Relaxed structures: Sc2Se3

Biaxial strain was applied to Sc2Se3 in the (001) plane. Positive strain is tensile. The atoms and the rest of the lattice relaxed, so that the only stress is the imposed one.

Sc2Se3 (Fddd), relaxed in SG4 (VASP):
{"group": "Fddd", "origin": 2, "cell": {"a": 7.602, "b": 10.713, "c": 22.719}, "sites": [["Sc", "16g", 0.125, 0.125, 0.3747], ["Sc", "16g", 0.125, 0.125, 0.5422], ["Se", "16e", 0.1238, 0.375, 0.375], ["Se", "32h", 0.1234, 0.3749, 0.7078]]}

Sc2Se3 (Fddd), -2% biaxial strain in the (001) plane, relaxed in HSE06 (VASP):
{"group": "Fddd", "origin": 2, "cell": {"a": 7.573, "b": 10.659, "c": 23.304}, "sites": [["Sc", "16g", 0.125, 0.125, 0.3744], ["Sc", "16g", 0.125, 0.125, 0.542], ["Se", "16e", 0.1225, 0.375, 0.875], ["Se", "32h", 0.1216, 0.3749, 0.0432]]}

Sc2Se3 (Fddd), -2% biaxial strain in the (001) plane, relaxed in PBEsol (GPAW):
{"group": "Fddd", "origin": 2, "cell": {"a": 7.456, "b": 10.5, "c": 22.988}, "sites": [["Sc", "16g", 0.125, 0.125, 0.375], ["Sc", "16g", 0.125, 0.125, 0.5419], ["Se", "16e", 0.1229, 0.375, 0.375], ["Se", "32h", 0.1247, 0.3723, 0.0422]]}

Sc2Se3 (Fddd), -2% biaxial strain in the (001) plane, relaxed in r2SCAN (VASP):
{"group": "Fddd", "origin": 2, "cell": {"a": 7.58, "b": 10.673, "c": 23.35}, "sites": [["Sc", "16g", 0.125, 0.125, 0.3745], ["Sc", "16g", 0.125, 0.125, 0.5417], ["Se", "16e", 0.1225, 0.375, 0.875], ["Se", "32h", 0.1219, 0.3747, 0.0431]]}

Sc2Se3 (Fddd), -2% biaxial strain in the (001) plane, relaxed in SG4 (VASP):
{"group": "Fddd", "origin": 2, "cell": {"a": 7.45, "b": 10.498, "c": 22.968}, "sites": [["Sc", "16g", 0.125, 0.125, 0.3754], ["Sc", "16g", 0.125, 0.125, 0.542], ["Se", "16e", 0.1216, 0.375, 0.375], ["Se", "32h", 0.1244, 0.3719, 0.2081]]}

Sc2Se3 (Fddd), -1% biaxial strain in the (001) plane, relaxed in HSE06 (VASP):
{"group": "Fddd", "origin": 2, "cell": {"a": 7.65, "b": 10.767, "c": 23.18}, "sites": [["Sc", "16g", 0.125, 0.125, 0.3741], ["Sc", "16g", 0.125, 0.125, 0.5421], ["Se", "16e", 0.1214, 0.375, 0.875], ["Se", "32h", 0.1205, 0.3735, 0.7066]]}

Sc2Se3 (Fddd), -1% biaxial strain in the (001) plane, relaxed in PBEsol (GPAW):
{"group": "Fddd", "origin": 2, "cell": {"a": 7.532, "b": 10.607, "c": 22.859}, "sites": [["Sc", "16g", 0.125, 0.125, 0.3747], ["Sc", "16g", 0.125, 0.125, 0.542], ["Se", "16e", 0.1239, 0.375, 0.375], ["Se", "32h", 0.1237, 0.3739, 0.0423]]}

Sc2Se3 (Fddd), -1% biaxial strain in the (001) plane, relaxed in r2SCAN (VASP):
{"group": "Fddd", "origin": 2, "cell": {"a": 7.657, "b": 10.782, "c": 23.224}, "sites": [["Sc", "16g", 0.125, 0.125, 0.0419], ["Sc", "16g", 0.125, 0.125, 0.3759], ["Se", "16e", 0.1215, 0.375, 0.375], ["Se", "32h", 0.1209, 0.3738, 0.2067]]}

Sc2Se3 (Fddd), -1% biaxial strain in the (001) plane, relaxed in SG4 (VASP):
{"group": "Fddd", "origin": 2, "cell": {"a": 7.526, "b": 10.605, "c": 22.839}, "sites": [["Sc", "16g", 0.125, 0.125, 0.0421], ["Sc", "16g", 0.125, 0.125, 0.3749], ["Se", "16e", 0.1226, 0.375, 0.875], ["Se", "32h", 0.1246, 0.3735, 0.5421]]}

Sc2Se3 (Fddd), +1% biaxial strain in the (001) plane, relaxed in HSE06 (VASP):
{"group": "Fddd", "origin": 2, "cell": {"a": 7.804, "b": 10.985, "c": 22.955}, "sites": [["Sc", "16g", 0.125, 0.125, 0.3735], ["Sc", "16g", 0.125, 0.125, 0.5423], ["Se", "16e", 0.1189, 0.375, 0.875], ["Se", "32h", 0.1182, 0.3705, 0.7063]]}

Sc2Se3 (Fddd), +1% biaxial strain in the (001) plane, relaxed in PBEsol (GPAW):
{"group": "Fddd", "origin": 2, "cell": {"a": 7.684, "b": 10.821, "c": 22.626}, "sites": [["Sc", "16g", 0.125, 0.125, 0.374], ["Sc", "16g", 0.125, 0.125, 0.5421], ["Se", "16e", 0.1236, 0.375, 0.875], ["Se", "32h", 0.1215, 0.373, 0.7074]]}

Sc2Se3 (Fddd), +1% biaxial strain in the (001) plane, relaxed in r2SCAN (VASP):
{"group": "Fddd", "origin": 2, "cell": {"a": 7.812, "b": 11.0, "c": 22.995}, "sites": [["Sc", "16g", 0.125, 0.125, 0.0421], ["Sc", "16g", 0.125, 0.125, 0.3766], ["Se", "16e", 0.1192, 0.375, 0.375], ["Se", "32h", 0.1187, 0.3709, 0.2064]]}

Sc2Se3 (Fddd), +1% biaxial strain in the (001) plane, relaxed in SG4 (VASP):
{"group": "Fddd", "origin": 2, "cell": {"a": 7.678, "b": 10.819, "c": 22.61}, "sites": [["Sc", "16g", 0.125, 0.125, 0.3744], ["Sc", "16g", 0.125, 0.125, 0.5423], ["Se", "16e", 0.1248, 0.375, 0.875], ["Se", "32h", 0.1223, 0.3734, 0.7076]]}

Sc2Se3 (Fddd), +2% biaxial strain in the (001) plane, other dimensions held, relaxed in HSE06 (VASP):
{"group": "Fddd", "origin": 2, "cell": {"a": 7.882, "b": 11.094, "c": 23.064}, "sites": [["Sc", "16g", 0.125, 0.125, 0.0424], ["Sc", "16g", 0.125, 0.125, 0.3768], ["Se", "16e", 0.1165, 0.375, 0.375], ["Se", "32h", 0.1165, 0.369, 0.2057]]}

Sc2Se3 (Fddd), +2% biaxial strain in the (001) plane, other dimensions held, relaxed in PBEsol (GPAW):
{"group": "Fddd", "origin": 2, "cell": {"a": 7.76, "b": 10.929, "c": 22.738}, "sites": [["Sc", "16g", 0.125, 0.125, 0.3736], ["Sc", "16g", 0.125, 0.125, 0.5421], ["Se", "16e", 0.1209, 0.375, 0.875], ["Se", "32h", 0.1196, 0.3714, 0.7068]]}

Sc2Se3 (Fddd), +2% biaxial strain in the (001) plane, other dimensions held, relaxed in r2SCAN (VASP):
{"group": "Fddd", "origin": 2, "cell": {"a": 7.89, "b": 11.109, "c": 23.108}, "sites": [["Sc", "16g", 0.125, 0.125, 0.3732], ["Sc", "16g", 0.125, 0.125, 0.5422], ["Se", "16e", 0.1168, 0.375, 0.875], ["Se", "32h", 0.1171, 0.3693, 0.7059]]}

Sc2Se3 (Fddd), +2% biaxial strain in the (001) plane, other dimensions held, relaxed in SG4 (VASP):
{"group": "Fddd", "origin": 2, "cell": {"a": 7.754, "b": 10.927, "c": 22.719}, "sites": [["Sc", "16g", 0.125, 0.125, 0.3739], ["Sc", "16g", 0.125, 0.125, 0.5423], ["Se", "16e", 0.1221, 0.375, 0.875], ["Se", "32h", 0.1203, 0.3717, 0.707]]}
